Relaxed structures from a DFT study of ZnInGaO4 (R3m); ordered model

They can include metastable forms, forms that only their symmetry keeps from distorting, and reference structures, such as a clean host or a free molecule. Many lattices were held, and may come from another functional.

The perfect crystal (ZnInGaO4), relaxed in r2SCAN with the lattice free:
{"group": "R3m", "cell": {"a": 3.317, "c": 25.809}, "sites": [["Ga", "3a", 0, 0, 0.5687], ["In", "3a", 0, 0, 0.7847], ["O", "3a", 0, 0, 0.0768], ["O", "3a", 0, 0, 0.493], ["O", "3a", 0, 0, 0.6452], ["O", "3a", 0, 0, 0.9027], ["Zn", "3a", 0, 0, 0.0004]]}

The perfect crystal (ZnInGaO4), relaxed in PBEsol with the lattice free:
{"group": "R3m", "cell": {"a": 3.317, "c": 25.791}, "sites": [["Ga", "3a", 0, 0, 0.5687], ["In", "3a", 0, 0, 0.7846], ["O", "3a", 0, 0, 0.0768], ["O", "3a", 0, 0, 0.4929], ["O", "3a", 0, 0, 0.6453], ["O", "3a", 0, 0, 0.9027], ["Zn", "3a", 0, 0, 0.0004]]}
